Tetragonal Ga7As6N from first principles

Ga7As6N was derived from Ga7As6Sb (I-4m2; itself made from GaAs by substitution) by replacing Sb by N.

We optimised the atoms and lattice with plane-wave r2SCAN in our DFT code, keeping the symmetry. We then ran the hybrid HSE06 (our DFT code) on the result.

Computing times, on virtual CPUs of a shared AMD EPYC server
Method | k-points | One run
r2SCAN (our DFT code) | 6×6×6 | 2.9 min on 1 CPU
mBEEF (VASP) | 6×6×6 | not given
HSE06 (our DFT code) | 4×4×4 | 1.8 min on 4 CPUs
HISS (our DFT code) | 4×4×4 | 2.2 min on 4 CPUs
One run is the wall time to compute the 14-atom cell from scratch, at fixed geometry with those k-points, plus any analysis of its bands, orbitals and charges, which differs between methods.

For the thermal conductivity, force constants were fitted to randomly displaced supercells, with k-meshes of their own, for the phonons' Boltzmann equation with three-phonon, four-phonon and isotope scattering. The crystal is perfect, ordered and at its 0 K volume, and conduction and scattering by electrons are left out. With r2SCAN or PBEsol, half of about 90 measured crystals came within a fifth and nine in ten within a factor of 2, not counting the softest and most anharmonic, for which no value is given. Heat that tunnels between modes is added, by Wigner's formula. Where vibrations are sensitive to thermal motion, as here, PBEsol has typically come out a sixth too low. A random alloy can conduct several times less than an ordered one, and tens of times less if its masses differ widely. A learned potential lacks long-range dipole forces, and is typically 10 to 25% from DFT.

The crystal is tetragonal (I-4m2). Its primitive cell in extended XYZ format, in Å:
14
Lattice="0 -3.9037 0 -3.9037 0 0 1.9519 -1.9519 -19.0822" pbc="T T T"
Ga 0 -3.904 -5.783
Ga -1.952 -1.952 -8.646
Ga 0 -3.904 -10.436
Ga -1.952 -1.952 -13.299
Ga 0 -3.904 -16.191
Ga 0 0 0
Ga -1.952 -1.952 -2.891
As -1.952 -3.904 -11.869
As 0 -1.952 -14.746
As -1.952 -3.904 -17.637
As -1.952 -3.904 -1.446
As 0 -1.952 -4.336
As -1.952 -3.904 -7.213
N 0 -1.952 -9.541

At 0 K, r2SCAN finds no imaginary vibration at the zone centre.

Property | r2SCAN | HSE06
Band gap (eV) | 0.55 | 0.92
Formation energy (eV/atom) | −0.346 | n/a
Volume per atom (Å³) | 20.77 | n/a
Mean lattice thermal conductivity at 300 K (W/(m K)) | 7.0 | n/a

In r2SCAN the gap is direct; the valence edge is mainly As p; the conduction edge is mainly Ga s and As s. Local-orbital LDA in the program CP2K disagrees on the band gap, giving 0.00 eV. Rev-vdW-DF2 in the program VASP disagrees on the band gap, giving 0.06 eV.